Relaxed structures: YIn2SnSe4

One point defect at a time was put into YIn2SnSe4: Sn-on-In antisite (site 1 of 2); Se-on-Sn antisite. The perfect cell has 32 atoms. Its lattice was held, and the atoms relaxed.

A neutral Sn-on-In antisite (site 1 of 2) in YIn2SnSe4 (P2/m), 32-atom cell, relaxed in r2SCAN:
{"group": "C2/m", "cell": {"a": 14.902, "b": 16.501, "c": 8.741, "beta": 125.32}, "sites": [["In", "2d", 0, 0.5, 0.5], ["In", "4h", 0, 0.2512, 0.5], ["In", "8j", 0.2493, 0.3747, 0.5015], ["Se", "4i", 0.2472, 0, 0.2221], ["Se", "4i", 0.2497, 0.5, 0.2269], ["Se", "8j", 0.011, 0.1255, 0.7593], ["Se", "8j", 0.0126, 0.3743, 0.7637], ["Se", "8j", 0.2493, 0.2501, 0.2261], ["Sn", "2a", 0, 0, 0], ["Sn", "2b", 0, 0.5, 0], ["Sn", "2c", 0, 0, 0.5], ["Sn", "4g", 0, 0.2517, 0], ["Y", "8j", 0.2489, 0.1251, 0.9986]]}

A neutral Sn-on-In antisite (site 1 of 2) in YIn2SnSe4 (P2/m), 32-atom cell, relaxed in PBEsol:
{"group": "C2/m", "cell": {"a": 14.712, "b": 16.217, "c": 8.663, "beta": 125.35}, "sites": [["In", "2d", 0, 0.5, 0.5], ["In", "4h", 0, 0.251, 0.5], ["In", "8j", 0.2491, 0.3746, 0.5012], ["Se", "4i", 0.248, 0, 0.2252], ["Se", "4i", 0.2499, 0.5, 0.2295], ["Se", "8j", 0.0101, 0.1255, 0.7588], ["Se", "8j", 0.0117, 0.3747, 0.7622], ["Se", "8j", 0.2492, 0.2502, 0.2276], ["Sn", "2a", 0, 0, 0], ["Sn", "2b", 0, 0.5, 0], ["Sn", "2c", 0, 0, 0.5], ["Sn", "4g", 0, 0.2513, 0], ["Y", "8j", 0.249, 0.125, 0.9988]]}

A neutral Se-on-Sn antisite in YIn2SnSe4 (P2/m), 32-atom cell, relaxed in r2SCAN (doubtful: the cell's symmetry or starting geometry may have kept it from a lower structure):
{"group": "C2/m", "cell": {"a": 14.902, "b": 16.501, "c": 8.741, "beta": 125.32}, "sites": [["In", "2c", 0, 0, 0.5], ["In", "2d", 0, 0.5, 0.5], ["In", "4h", 0, 0.2584, 0.5], ["In", "8j", 0.2459, 0.3749, 0.4969], ["Se", "2b", 0, 0.5, 0], ["Se", "4i", 0.2144, 0, 0.7287], ["Se", "4i", 0.2498, 0.5, 0.776], ["Se", "8j", 0.0052, 0.1265, 0.7512], ["Se", "8j", 0.018, 0.3847, 0.7817], ["Se", "8j", 0.2445, 0.2487, 0.2184], ["Sn", "2a", 0, 0, 0], ["Sn", "4g", 0, 0.2554, 0], ["Y", "8j", 0.2423, 0.1253, 0.9887]]}

A neutral Se-on-Sn antisite in YIn2SnSe4 (P2/m), 32-atom cell, relaxed in PBEsol (doubtful: the cell's symmetry or starting geometry may have kept it from a lower structure):
{"group": "C2/m", "cell": {"a": 14.712, "b": 16.217, "c": 8.663, "beta": 125.35}, "sites": [["In", "2c", 0, 0, 0.5], ["In", "2d", 0, 0.5, 0.5], ["In", "4h", 0, 0.2588, 0.5], ["In", "8j", 0.2454, 0.3747, 0.4968], ["Se", "2b", 0, 0.5, 0], ["Se", "4i", 0.22, 0, 0.7317], ["Se", "4i", 0.2498, 0, 0.2254], ["Se", "8j", 0.0047, 0.1265, 0.7501], ["Se", "8j", 0.0164, 0.3845, 0.7827], ["Se", "8j", 0.2455, 0.2484, 0.2216], ["Sn", "2a", 0, 0, 0], ["Sn", "4g", 0, 0.2539, 0], ["Y", "8j", 0.243, 0.125, 0.989]]}
